Relaxed structures: TiRh3

The amount of Cu in TiRh3 was varied, by putting it in place of one Rh atom in cells of 32, 16 and 8 atoms. In each cell the atoms and the lattice relaxed.

TiRh3 (Pm-3m), relaxed in SG4 (VASP):
{"group": "Pm-3m", "cell": {"a": 3.801}, "sites": [["Rh", "3c", 0, 0.5, 0.5], ["Ti", "1a", 0, 0, 0]]}

TiRh3 (Pm-3m), relaxed in WC (GPAW):
{"group": "Pm-3m", "cell": {"a": 3.817}, "sites": [["Rh", "3c", 0, 0.5, 0.5], ["Ti", "1a", 0, 0, 0]]}

TiRh3 (Pm-3m), relaxed in HSEsol (our DFT code):
{"group": "Pm-3m", "cell": {"a": 3.774}, "sites": [["Rh", "3c", 0, 0.5, 0.5], ["Ti", "1a", 0, 0, 0]]}

Cu substituting for Rh in TiRh3 (Pm-3m), 4.17% Cu, relaxed in r2SCAN (our DFT code):
{"group": "P4/mmm", "cell": {"a": 7.659, "c": 7.577}, "sites": [["Cu", "1a", 0, 0, 0], ["Rh", "1b", 0, 0, 0.5], ["Rh", "1c", 0.5, 0.5, 0], ["Rh", "1d", 0.5, 0.5, 0.5], ["Rh", "2e", 0, 0.5, 0.5], ["Rh", "2f", 0, 0.5, 0], ["Rh", "8s", 0, 0.2484, 0.2475], ["Rh", "8t", 0.2504, 0.5, 0.2502], ["Ti", "4j", 0.2531, 0.2531, 0], ["Ti", "4k", 0.2494, 0.2494, 0.5]]}

Cu substituting for Rh in TiRh3 (Pm-3m), 4.17% Cu, relaxed in PBEsol (our DFT code):
{"group": "P4/mmm", "cell": {"a": 7.614, "c": 7.542}, "sites": [["Cu", "1a", 0, 0, 0], ["Rh", "1b", 0, 0, 0.5], ["Rh", "1c", 0.5, 0.5, 0], ["Rh", "1d", 0.5, 0.5, 0.5], ["Rh", "2e", 0, 0.5, 0.5], ["Rh", "2f", 0, 0.5, 0], ["Rh", "8s", 0, 0.2485, 0.2478], ["Rh", "8t", 0.2503, 0.5, 0.2501], ["Ti", "4j", 0.2528, 0.2528, 0], ["Ti", "4k", 0.2495, 0.2495, 0.5]]}

Cu substituting for Rh in TiRh3 (Pm-3m), 4.17% Cu, relaxed in SG4 (VASP):
{"group": "P4/mmm", "cell": {"a": 7.616, "c": 7.545}, "sites": [["Cu", "1a", 0, 0, 0], ["Rh", "1b", 0, 0, 0.5], ["Rh", "1c", 0.5, 0.5, 0], ["Rh", "1d", 0.5, 0.5, 0.5], ["Rh", "2e", 0, 0.5, 0.5], ["Rh", "2f", 0, 0.5, 0], ["Rh", "8s", 0, 0.2486, 0.248], ["Rh", "8t", 0.2503, 0.5, 0.2501], ["Ti", "4j", 0.2528, 0.2528, 0], ["Ti", "4k", 0.2495, 0.2495, 0.5]]}

Cu substituting for Rh in TiRh3 (Pm-3m), 4.17% Cu, relaxed in r2SCAN+SOC (our DFT code):
{"group": "P4/mmm", "cell": {"a": 7.659, "c": 7.578}, "sites": [["Cu", "1a", 0, 0, 0], ["Rh", "1b", 0, 0, 0.5], ["Rh", "1c", 0.5, 0.5, 0], ["Rh", "1d", 0.5, 0.5, 0.5], ["Rh", "2e", 0, 0.5, 0.5], ["Rh", "2f", 0, 0.5, 0], ["Rh", "8s", 0, 0.2484, 0.2475], ["Rh", "8t", 0.2504, 0.5, 0.2502], ["Ti", "4j", 0.2531, 0.2531, 0], ["Ti", "4k", 0.2494, 0.2494, 0.5]]}

Cu substituting for Rh in TiRh3 (Pm-3m), 4.17% Cu, relaxed in HSE06 (our DFT code):
{"group": "P4/mmm", "cell": {"a": 7.628, "c": 7.538}, "sites": [["Cu", "1a", 0, 0, 0], ["Rh", "1b", 0, 0, 0.5], ["Rh", "1c", 0.5, 0.5, 0], ["Rh", "1d", 0.5, 0.5, 0.5], ["Rh", "2e", 0, 0.5, 0.5], ["Rh", "2f", 0, 0.5, 0], ["Rh", "8s", 0, 0.2487, 0.2481], ["Rh", "8t", 0.2506, 0.5, 0.2498], ["Ti", "4j", 0.2537, 0.2537, 0], ["Ti", "4k", 0.2492, 0.2492, 0.5]]}

Cu substituting for Rh in TiRh3 (Pm-3m), 4.17% Cu, relaxed in HSEsol (our DFT code):
{"group": "P4/mmm", "cell": {"a": 7.568, "c": 7.481}, "sites": [["Cu", "1a", 0, 0, 0], ["Rh", "1b", 0, 0, 0.5], ["Rh", "1c", 0.5, 0.5, 0], ["Rh", "1d", 0.5, 0.5, 0.5], ["Rh", "2e", 0, 0.5, 0.5], ["Rh", "2f", 0, 0.5, 0], ["Rh", "8s", 0, 0.2486, 0.248], ["Rh", "8t", 0.2506, 0.5, 0.2498], ["Ti", "4j", 0.2534, 0.2534, 0], ["Ti", "4k", 0.2492, 0.2492, 0.5]]}

Cu substituting for Rh in TiRh3 (Pm-3m), 8.33% Cu, relaxed in r2SCAN (our DFT code):
{"group": "I4/mmm", "cell": {"a": 7.692, "c": 7.48}, "sites": [["Cu", "2a", 0, 0, 0], ["Rh", "2b", 0, 0, 0.5], ["Rh", "4c", 0, 0.5, 0], ["Rh", "16n", 0, 0.248, 0.2464], ["Ti", "8h", 0.2458, 0.2458, 0.5]]}

Cu substituting for Rh in TiRh3 (Pm-3m), 8.33% Cu, relaxed in PBEsol (our DFT code):
{"group": "I4/mmm", "cell": {"a": 7.642, "c": 7.458}, "sites": [["Cu", "2a", 0, 0, 0], ["Rh", "2b", 0, 0, 0.5], ["Rh", "4c", 0, 0.5, 0], ["Rh", "16n", 0, 0.2482, 0.247], ["Ti", "8h", 0.2462, 0.2462, 0.5]]}

Cu substituting for Rh in TiRh3 (Pm-3m), 8.33% Cu, relaxed in SG4 (VASP):
{"group": "I4/mmm", "cell": {"a": 7.644, "c": 7.461}, "sites": [["Cu", "2a", 0, 0, 0], ["Rh", "2b", 0, 0, 0.5], ["Rh", "4c", 0, 0.5, 0], ["Rh", "16n", 0, 0.2482, 0.2471], ["Ti", "8h", 0.2463, 0.2463, 0.5]]}

Cu substituting for Rh in TiRh3 (Pm-3m), 8.33% Cu, relaxed in r2SCAN+SOC (our DFT code):
{"group": "I4/mmm", "cell": {"a": 7.692, "c": 7.482}, "sites": [["Cu", "2a", 0, 0, 0], ["Rh", "2b", 0, 0, 0.5], ["Rh", "4c", 0, 0.5, 0], ["Rh", "16n", 0, 0.248, 0.2464], ["Ti", "8h", 0.2458, 0.2458, 0.5]]}

Cu substituting for Rh in TiRh3 (Pm-3m), 8.33% Cu, relaxed in HSE06 (our DFT code):
{"group": "I4/mmm", "cell": {"a": 7.673, "c": 7.429}, "sites": [["Cu", "2a", 0, 0, 0], ["Rh", "2b", 0, 0, 0.5], ["Rh", "4c", 0, 0.5, 0], ["Rh", "16n", 0, 0.2482, 0.247], ["Ti", "8h", 0.2448, 0.2448, 0.5]]}

Cu substituting for Rh in TiRh3 (Pm-3m), 8.33% Cu, relaxed in HSEsol (our DFT code):
{"group": "I4/mmm", "cell": {"a": 7.611, "c": 7.375}, "sites": [["Cu", "2a", 0, 0, 0], ["Rh", "2b", 0, 0, 0.5], ["Rh", "4c", 0, 0.5, 0], ["Rh", "16n", 0, 0.2481, 0.2469], ["Ti", "8h", 0.2451, 0.2451, 0.5]]}

Cu substituting for Rh in TiRh3 (Pm-3m), 16.7% Cu, relaxed in r2SCAN (our DFT code):
{"group": "I4/mmm", "cell": {"a": 5.468, "c": 7.346}, "sites": [["Cu", "2b", 0, 0, 0.5], ["Rh", "2a", 0, 0, 0], ["Rh", "8f", 0.25, 0.25, 0.25], ["Ti", "4c", 0, 0.5, 0]]}

Cu substituting for Rh in TiRh3 (Pm-3m), 16.7% Cu, relaxed in PBEsol (our DFT code):
{"group": "I4/mmm", "cell": {"a": 5.426, "c": 7.341}, "sites": [["Cu", "2b", 0, 0, 0.5], ["Rh", "2a", 0, 0, 0], ["Rh", "8f", 0.25, 0.25, 0.25], ["Ti", "4c", 0, 0.5, 0]]}

Cu substituting for Rh in TiRh3 (Pm-3m), 16.7% Cu, relaxed in SG4 (VASP):
{"group": "I4/mmm", "cell": {"a": 5.429, "c": 7.346}, "sites": [["Cu", "2b", 0, 0, 0.5], ["Rh", "2a", 0, 0, 0], ["Rh", "8f", 0.25, 0.25, 0.25], ["Ti", "4c", 0, 0.5, 0]]}

Cu substituting for Rh in TiRh3 (Pm-3m), 16.7% Cu, relaxed in WC (GPAW):
{"group": "I4/mmm", "cell": {"a": 5.445, "c": 7.393}, "sites": [["Cu", "2b", 0, 0, 0.5], ["Rh", "2a", 0, 0, 0], ["Rh", "8f", 0.25, 0.25, 0.25], ["Ti", "4c", 0, 0.5, 0]]}

Cu substituting for Rh in TiRh3 (Pm-3m), 16.7% Cu, relaxed in r2SCAN+SOC (our DFT code):
{"group": "I4/mmm", "cell": {"a": 5.468, "c": 7.348}, "sites": [["Cu", "2b", 0, 0, 0.5], ["Rh", "2a", 0, 0, 0], ["Rh", "8f", 0.25, 0.25, 0.25], ["Ti", "4c", 0, 0.5, 0]]}

Cu substituting for Rh in TiRh3 (Pm-3m), 16.7% Cu, relaxed in HSE06 (our DFT code):
{"group": "I4/mmm", "cell": {"a": 5.461, "c": 7.296}, "sites": [["Cu", "2b", 0, 0, 0.5], ["Rh", "2a", 0, 0, 0], ["Rh", "8f", 0.25, 0.25, 0.25], ["Ti", "4c", 0, 0.5, 0]]}

Cu substituting for Rh in TiRh3 (Pm-3m), 16.7% Cu, relaxed in HSEsol (our DFT code):
{"group": "I4/mmm", "cell": {"a": 5.414, "c": 7.243}, "sites": [["Cu", "2b", 0, 0, 0.5], ["Rh", "2a", 0, 0, 0], ["Rh", "8f", 0.25, 0.25, 0.25], ["Ti", "4c", 0, 0.5, 0]]}
